Crystal record: Pt4ZnAl3 (I4/mmm)

The starting structure is a calculated one from the Alexandria database (agm006076262).

How was it computed?
Structure relaxed by r2SCAN in our DFT code. Also run on that structure: the hybrid HSE06 (our DFT code). Relaxed separately: PBEsol (our DFT code) and the machine-learned potential PET-MAD-S 1.6.

Computing times, on virtual CPUs of a shared AMD EPYC server
Method | k-points | One run
r2SCAN (our DFT code) | 9×9×9 | 59 s on 1 CPU
r2SCAN (VASP) | 9×9×9 | not given
PBEsol (our DFT code) | 9×9×9 | 38 s on 1 CPU
r2SCAN+SOC (our DFT code) | 9×9×9 | 74 s on 2 CPUs
sX-LDA (VASP) | 8×8×8 | not given
HSE06 (our DFT code) | 9×9×9 | 42 s on 12 CPUs
PET-MAD-S 1.6 | n/a | under 1 s on 1 CPU
One run is the wall time to compute the 8-atom cell from scratch, at fixed geometry with those k-points, plus any analysis of its bands, orbitals and charges, which differs between methods. sX-LDA (VASP) takes its exact exchange from every second k-point along each axis.

HSE06 tends to make a metal's bands too wide and its moments too large, so a GGA is often nearer to measurement. The density of states is a broadened average over interpolated bands, and can be 20% or more from the value at the Fermi level itself.

Where are the atoms?
data_Pt4ZnAl3
_symmetry_space_group_name_H-M 'I4/mmm'
_symmetry_Int_Tables_number 139
_cell_length_a 4.011
_cell_length_b 4.011
_cell_length_c 14.214
_cell_angle_alpha 90
_cell_angle_beta 90
_cell_angle_gamma 90
loop_
_atom_site_label
_atom_site_fract_x
_atom_site_fract_y
_atom_site_fract_z
Al1 0 0 0.5
Al2 0 0 0.2484
Zn1 0 0 0
Pt1 0 0.5 0.1282

What does the calculation predict?
Property | r2SCAN | HSE06 | PBEsol | PET-MAD-S 1.6
Formation energy (eV/atom) | −0.913 | n/a | −0.864 | −0.941
Volume per atom (Å³) | 14.29 | n/a | 14.17 | 14.38
Bulk modulus (GPa) | n/a | n/a | 205 | 171
Density of states at E_F (states/eV per atom) | 0.37 | 0.26 | 0.36 | n/a

It has no band gap in r2SCAN. It has none in sX-LDA or HSE06 either.

What is known of its stability?
At 0 K, PET-MAD-S 1.6 finds no imaginary vibration in a supercell of 32 atoms.